FeHf2NbO8 (Cmm2)

FeHf2NbO8 was modelled from VHf2NbO8 (Cmm2; itself made from VO2 by substitution) by replacing V by Fe.

We optimised the atoms and lattice with plane-wave PBEsol in VASP, keeping the symmetry. We then ran r2SCAN (Quantum ESPRESSO) and PBE (GPAW) on the result. For comparison we relaxed it with the machine-learned potential PET-OMat-S.

Computing times, on virtual CPUs of a shared server
Method | k-points | One run
PBEsol (VASP) | 7×7×5 | not given
PBE (GPAW) | 7×7×5 | 5 min on 8 CPUs
r2SCAN (Quantum ESPRESSO) | 7×7×5 | not given
PET-OMat-S | n/a | under 1 s on 1 CPU
One run is the wall time to compute the 12-atom cell from scratch, at fixed geometry with those k-points, plus any analysis of its bands, orbitals and charges, which differs between methods.

The spins were started parallel, and another order may lie lower.

The crystal is orthorhombic (Cmm2). Its primitive cell in POSCAR format:
FeHf2NbO8
1.0
-3.3437 -3.3745 0
-3.3437 3.3745 0
0 0 -6.227
O Fe Nb Hf
8 1 1 2
Direct
0.6929 0.3071 0.9918
0.3071 0.6929 0.9918
0.2023 0.2023 0.7472
0.7977 0.7977 0.7472
0.6953 0.3047 0.5109
0.3047 0.6953 0.5109
0.1941 0.1941 0.2566
0.8059 0.8059 0.2566
0 0 0.4991
0.5 0.5 0.7381
0 0 0.0003
0.5 0.5 0.2494

Hf has 6 O at 2.05 to 2.09 Å; Nb has 6 O at 1.93 to 2.05 Å; Fe has 6 O at 1.99 to 2.06 Å.

At 0 K, PET-OMat-S finds no imaginary vibration in a supercell of 48 atoms.

Band gap (eV): PBEsol gives 0.55, r2SCAN gives 1.97, PBE gives 0.65
Formation energy (eV/atom): PBEsol gives −2.846
Spin moment per atom (μB): PBEsol gives 0.42, r2SCAN gives 0.42, PBE gives 0.42
Volume per atom (Å³): PBEsol gives 11.71, PET-OMat-S gives 12.17
Bulk modulus (GPa): PET-OMat-S gives 195

In PBEsol the valence edge is mainly O p and Fe d; the conduction edge is mainly Fe d.